Relaxed structures: Y2GaSi2

The outermost plane of Y on both faces of a (100) film of Y2GaSi2 was replaced by La, Tb or Lu. The film has 20 atoms in its cell. They relaxed, at the in-plane lattice that an earlier step gave it.

A (100) film of Y2GaSi2, about 8 Å thick (on the ordered crystal's own axes), relaxed in PBEsol:
20
Lattice="5.8025 0 0 0 8.5614 0 0 0 18.9871" pbc="T T F"
Ga 0 0 6.366
Y 2.901 1.95 6.481
Si 1.204 4.281 6.506
Si 4.598 4.281 6.506
Y 2.901 6.612 6.481
Si 1.674 0 8.335
Si 4.128 0 8.335
Y 0 2.494 8.518
Ga 2.901 4.281 8.5
Y 0 6.067 8.518
Ga 0 0 10.487
Y 2.901 1.786 10.469
Y 2.901 6.775 10.469
Si 1.227 4.281 10.652
Si 4.575 4.281 10.652
Si 1.697 0 12.481
Si 4.105 0 12.481
Y 0 2.331 12.506
Y 0 6.23 12.506
Ga 2.901 4.281 12.621

A (100) film of Y2GaSi2, about 8 Å thick (on the ordered crystal's own axes), relaxed in r2SCAN:
20
Lattice="5.8025 0 0 0 8.5614 0 0 0 18.9871" pbc="T T F"
Ga 0 0 6.354
Y 2.901 1.963 6.417
Y 2.901 6.599 6.417
Si 1.189 4.281 6.453
Si 4.613 4.281 6.453
Si 1.68 0 8.304
Si 4.123 0 8.304
Y 0 2.5 8.51
Ga 2.901 4.281 8.467
Y 0 6.061 8.51
Ga 0 0 10.52
Y 2.901 1.781 10.477
Y 2.901 6.781 10.477
Si 1.221 4.281 10.683
Si 4.581 4.281 10.683
Si 1.712 0 12.534
Si 4.091 0 12.534
Y 0 2.318 12.57
Ga 2.901 4.281 12.633
Y 0 6.244 12.57

A (100) film of Y2GaSi2, about 8 Å thick (on the ordered crystal's own axes), with La for the outermost Y, relaxed in PBEsol:
20
Lattice="5.8025 0 0 0 8.5614 0 0 0 19.2559" pbc="T T F"
La 2.901 1.89 6.369
La 2.901 6.672 6.369
Ga 0 0 6.577
Si 1.187 4.281 6.656
Si 4.616 4.281 6.656
Si 1.682 0 8.511
Si 4.121 0 8.511
Ga 2.901 4.281 8.601
Y 0 2.483 8.67
Y 0 6.079 8.67
Y 2.901 1.798 10.586
Y 2.901 6.763 10.586
Ga 0 0 10.655
Si 1.22 4.281 10.745
Si 4.583 4.281 10.745
Si 1.714 0 12.6
Si 4.088 0 12.6
Ga 2.901 4.281 12.679
La 0 2.391 12.887
La 0 6.17 12.887

A (100) film of Y2GaSi2, about 8 Å thick (on the ordered crystal's own axes), with La for the outermost Y, relaxed in r2SCAN:
20
Lattice="5.8025 0 0 0 8.5614 0 0 0 19.2559" pbc="T T F"
La 2.901 1.898 6.291
La 2.901 6.663 6.291
Ga 0 0 6.563
Si 1.171 4.281 6.598
Si 4.631 4.281 6.598
Si 1.688 0 8.482
Si 4.115 0 8.482
Ga 2.901 4.281 8.565
Y 0 2.488 8.66
Y 0 6.073 8.66
Y 2.901 1.793 10.596
Y 2.901 6.769 10.596
Ga 0 0 10.691
Si 1.213 4.281 10.774
Si 4.589 4.281 10.774
Si 1.73 0 12.657
Si 4.072 0 12.657
Ga 2.901 4.281 12.693
La 0 2.382 12.965
La 0 6.179 12.965

A (100) film of Y2GaSi2, about 8 Å thick (on the ordered crystal's own axes), with Tb for the outermost Y, spin-polarized, relaxed in PBEsol:
20
Lattice="5.8025 0 0 0 8.5614 0 0 0 19.2559" pbc="T T F"
Ga 0 0 6.526
Tb 2.901 1.939 6.58
Tb 2.901 6.622 6.58
Si 1.202 4.281 6.654
Si 4.6 4.281 6.654
Si 1.676 0 8.475
Si 4.127 0 8.475
Ga 2.901 4.281 8.626
Y 0 2.484 8.659
Y 0 6.077 8.659
Ga 0 0 10.63
Y 2.901 1.796 10.597
Y 2.901 6.765 10.597
Si 1.226 4.281 10.781
Si 4.577 4.281 10.781
Si 1.699 0 12.602
Si 4.103 0 12.602
Tb 0 2.342 12.675
Ga 2.901 4.281 12.73
Tb 0 6.22 12.675

A (100) film of Y2GaSi2, about 8 Å thick (on the ordered crystal's own axes), with Lu for the outermost Y, relaxed in PBEsol:
20
Lattice="5.8025 0 0 0 8.5614 0 0 0 19.2559" pbc="T T F"
Ga 0 0 6.454
Si 1.219 4.281 6.625
Si 4.583 4.281 6.625
Lu 2.901 1.982 6.729
Lu 2.901 6.58 6.729
Si 1.672 0 8.448
Si 4.131 0 8.448
Y 0 2.498 8.641
Y 0 6.064 8.641
Ga 2.901 4.281 8.668
Ga 0 0 10.588
Y 2.901 1.783 10.615
Y 2.901 6.779 10.615
Si 1.23 4.281 10.808
Si 4.573 4.281 10.808
Lu 0 2.299 12.527
Lu 0 6.262 12.527
Si 1.682 0 12.631
Si 4.121 0 12.631
Ga 2.901 4.281 12.802

A (100) film of Y2GaSi2, about 8 Å thick (on the ordered crystal's own axes), with Lu for the outermost Y, relaxed in r2SCAN:
20
Lattice="5.8025 0 0 0 8.5614 0 0 0 19.2559" pbc="T T F"
Ga 0 0 6.433
Si 1.204 4.281 6.578
Si 4.598 4.281 6.578
Lu 2.901 2.001 6.672
Lu 2.901 6.561 6.672
Si 1.676 0 8.407
Si 4.127 0 8.407
Y 0 2.504 8.637
Ga 2.901 4.281 8.637
Y 0 6.057 8.637
Ga 0 0 10.619
Y 2.901 1.777 10.619
Y 2.901 6.785 10.619
Si 1.226 4.281 10.849
Si 4.577 4.281 10.849
Lu 0 2.28 12.584
Lu 0 6.282 12.584
Si 1.697 0 12.678
Si 4.106 0 12.678
Ga 2.901 4.281 12.822
